Relaxed structures: Ti2CoCu

Biaxial strain was applied to Ti2CoCu in the (100) plane. Positive strain is tensile. The atoms and the rest of the lattice relaxed, so that the only stress is the imposed one.

Ti2CoCu (P4/mmm), spin-polarized, unstable to distortion according to a learned potential, relaxed in PBE (VASP):
{"group": "P4/mmm", "cell": {"a": 2.973, "c": 6.289}, "sites": [["Co", "1b", 0, 0, 0.5], ["Cu", "1a", 0, 0, 0], ["Ti", "2h", 0.5, 0.5, 0.2612]]}

Ti2CoCu (P4/mmm), -2% biaxial strain in the (100) plane, spin-polarized, relaxed in PBE (VASP):
{"group": "Pmmm", "cell": {"a": 2.913, "b": 3.068, "c": 6.164}, "sites": [["Co", "1c", 0, 0, 0.5], ["Cu", "1a", 0, 0, 0], ["Ti", "2t", 0.5, 0.5, 0.2612]]}

Ti2CoCu (P4/mmm), -1% biaxial strain in the (100) plane, spin-polarized, relaxed in PBE (VASP):
{"group": "Pmmm", "cell": {"a": 2.943, "b": 3.014, "c": 6.227}, "sites": [["Co", "1c", 0, 0, 0.5], ["Cu", "1a", 0, 0, 0], ["Ti", "2t", 0.5, 0.5, 0.2606]]}

Ti2CoCu (P4/mmm), +1% biaxial strain in the (100) plane, spin-polarized, relaxed in PBE (VASP):
{"group": "Pmmm", "cell": {"a": 2.932, "b": 3.002, "c": 6.353}, "sites": [["Co", "1c", 0, 0, 0.5], ["Cu", "1a", 0, 0, 0], ["Ti", "2t", 0.5, 0.5, 0.262]]}

Ti2CoCu (P4/mmm), +2% biaxial strain in the (100) plane, spin-polarized, relaxed in PBE (VASP):
{"group": "Pmmm", "cell": {"a": 2.889, "b": 3.032, "c": 6.415}, "sites": [["Co", "1c", 0, 0, 0.5], ["Cu", "1a", 0, 0, 0], ["Ti", "2t", 0.5, 0.5, 0.263]]}

Ti2CoCu (P4/mmm), +2% biaxial strain in the (100) plane, other dimensions held, spin-polarized, relaxed in PBE (VASP):
{"group": "Pmmm", "cell": {"a": 2.973, "b": 3.032, "c": 6.415}, "sites": [["Co", "1c", 0, 0, 0.5], ["Cu", "1a", 0, 0, 0], ["Ti", "2t", 0.5, 0.5, 0.2626]]}
